Relaxed structures: SnS2

In SnS2, every Sn atom was replaced by Zr or Pb. Each began in the structure of SnS2, and the atoms and the lattice relaxed within its symmetry.

SnS2 (Fd-3m), relaxed in optPBE-vdW (VASP):
{"group": "Fd-3m", "origin": 2, "cell": {"a": 10.538}, "sites": [["S", "32e", 0.0021, 0.0021, 0.2479], ["Sn", "16c", 0, 0, 0]]}

ZrS2 (Fd-3m), relaxed in LAK (VASP):
{"group": "Fd-3m", "origin": 2, "cell": {"a": 10.559}, "sites": [["S", "32e", 0.0049, 0.0049, 0.2451], ["Zr", "16c", 0, 0, 0]]}

PbS2 (Fd-3m), relaxed in HSE06 (our DFT code):
{"group": "Fd-3m", "origin": 2, "cell": {"a": 10.799}, "sites": [["Pb", "16c", 0, 0, 0], ["S", "32e", 0.0034, 0.0034, 0.2466]]}

PbS2 (Fd-3m), relaxed in PBEsol (our DFT code):
{"group": "Fd-3m", "origin": 2, "cell": {"a": 10.721}, "sites": [["Pb", "16c", 0, 0, 0], ["S", "32e", 0.0005, 0.0005, 0.2495]]}

PbS2 (Fd-3m), relaxed in optPBE-vdW (VASP):
{"group": "Fd-3m", "origin": 2, "cell": {"a": 10.937}, "sites": [["Pb", "16c", 0, 0, 0], ["S", "32e", 0.0005, 0.0005, 0.2495]]}

PbS2 (Fd-3m), relaxed in LAK (VASP):
{"group": "Fd-3m", "origin": 2, "cell": {"a": 10.954}, "sites": [["Pb", "16c", 0, 0, 0], ["S", "32e", 0.0024, 0.0024, 0.2476]]}

PbS2 (Fd-3m), held on the lattice of SnS2, relaxed in HSE06 (our DFT code):
{"group": "Fd-3m", "origin": 2, "cell": {"a": 10.424}, "sites": [["Pb", "16c", 0, 0, 0], ["S", "32e", 0.0018, 0.0018, 0.7482]]}

PbS2 (Fd-3m), held on the lattice of SnS2, relaxed in PBEsol (our DFT code):
{"group": "Fd-3m", "origin": 2, "cell": {"a": 10.358}, "sites": [["Pb", "16c", 0, 0, 0], ["S", "32e", 0.0051, 0.0051, 0.7449]]}

PbS2 (Fd-3m), held on the lattice of SnS2, relaxed in r2SCAN (our DFT code):
{"group": "Fd-3m", "origin": 2, "cell": {"a": 10.436}, "sites": [["Pb", "16c", 0, 0, 0], ["S", "32e", 0.0033, 0.0033, 0.7467]]}

PbS2 (Fd-3m), held on the lattice of SnS2, relaxed in LAK (VASP):
{"group": "Fd-3m", "origin": 2, "cell": {"a": 10.502}, "sites": [["Pb", "16c", 0, 0, 0], ["S", "32e", 0.0034, 0.0034, 0.7466]]}
